AgAu2VO4 (C2/c)

The starting structure is that of Ag3VO4 (C2/c), with the Ag on one of its sites replaced by Au.

VASP relaxed the atoms and the lattice in PBE+U, with PBE PAW potentials (O, V_pv, Ag, Au), a 520 eV cutoff, Gaussian smearing of 0.05 eV, U = 3.25 eV on V d and 5×5×3 k-points along the computed cell's own vectors. r2SCAN was run once at that geometry, with no U, from the same starting spins. The spins are collinear and spin–orbit coupling is left out, so no moment has an orbital part. An atom's moment is the part within a sphere round it, so the atoms' moments needn't add up to the cell's.

Computing times, on virtual CPUs of a shared server
Method | k-points | Work | Runs | Total CPU time
PBE+U (VASP) | 5×5×3 | 1 cell of 16 atoms, relaxed | 6 | 99 min
r2SCAN (VASP) | 5×5×3 | 1 cell of 16 atoms, fixed geometry | 1 | 51 min
A total includes any relaxation, mostly from another method's geometry, and further runs for band edges, spin states, other properties or references, whose cells and meshes can differ.

The PBE+U formation energy is against the pure elements, each relaxed by the same method but with no U on V. It includes the fitted corrections of Wang et al. (2021) that the Materials Project uses: −0.687 eV for each O and −1.700 eV for each V. In a test on known compounds, such values lay typically 0.05 eV per atom from measured enthalpies, and over 0.18 in one case of ten. It doesn't show whether the crystal is stable against other compounds.

Net spin moment of the 16-atom cell: PBE+U gives 0.00 μB, r2SCAN gives 0.00 μB
Formation energy: PBE+U gives −1.130 eV/atom
Volume: PBE+U gives 17.08 Å³ per atom

In PBE+U the state given has no atom with a moment of 0.1 μB or more, and a gap at the computed k-points. Its spins started with sizes of 3 μB on V. The crystal was first relaxed from a start with parallel spins, and one other pattern of signs was then tried at that geometry. That ended with much the same moments as the first. An order that wasn't tried may lie lower. The relaxation kept the symmetry of the atoms and their starting spins. Any distortions of under 0.02 Å were then averaged out.

The crystal is monoclinic (C2/c). Its 16-atom cell in extended XYZ format, in Å:
16
Lattice="5.6456 -2.6958 -0.2151 5.6456 2.6958 -0.2151 -5.2686 0 9.1784" pbc="T T T"
O 0.28 -1.539 7.051
O 3.108 -1.539 6.287
O 5.743 1.539 1.697
O 2.914 1.539 2.462
O 4.132 -0.573 0.708
O 1.891 0.573 8.04
O 4.525 -0.573 3.451
O 1.498 0.573 5.298
V 4.328 0.492 2.08
V 1.694 -0.492 6.669
Ag 0 0 0
Ag -2.634 0 4.589
Au 7.841 -0.334 0.535
Au 5.207 0.334 5.125
Au -1.819 0.334 8.213
Au 0.815 -0.334 3.624

Spin moments in μB, in the same order of atoms:
PBE+U: 0.00 0.00 0.00 0.00 0.00 0.00 0.00 0.00 0.00 0.00 0.00 0.00 0.00 0.00 0.00 0.00
r2SCAN: 0.00 0.00 0.00 0.00 0.00 0.00 0.00 0.00 0.00 0.00 0.00 0.00 0.00 0.00 0.00 0.00